Hexagonal As2AlB3N6 from first principles

As2AlB3N6 was built from Ga2AlB3N6 (P-6; itself made from BN by substitution) by replacing Ga by In, then replacing In by As.

Structure relaxed by rev-vdW-DF2 in the program VASP.

Computing times, on virtual CPUs of a shared server
Method | k-points | One run
rev-vdW-DF2 (VASP) | 7×7×5 | 2 min on 1 CPU
One run is the wall time to compute the 12-atom cell from scratch, at fixed geometry with those k-points, plus any analysis of its bands, orbitals and charges, which differs between methods.

A machine-learned potential finds that this structure, once disturbed, distorts and gains at least 434 meV per atom. The density of states is a broadened average over interpolated bands, and can be 20% or more from the value at the Fermi level itself.

Method | Formation energy (eV/atom) | Volume per atom (Å³) | Density of states within 0.4 eV of E_F (states/eV per atom)
rev-vdW-DF2 | −0.217 | 10.42 | 0.36

It has no band gap in rev-vdW-DF2, and the states at the Fermi level are mainly N p.

Hexagonal, P-6 (No. 174), with a = 5.002 Å, c = 5.772 Å
B 1f (2/3, 1/3, 1/2), 1c (1/3, 2/3, 0), 1d (1/3, 2/3, 1/2)
N 3k (0.0009, 0.4238, 1/2), 3j (0.0421, 0.6597, 0)
Al 1a (0, 0, 0)
As 1b (0, 0, 1/2), 1e (2/3, 1/3, 0)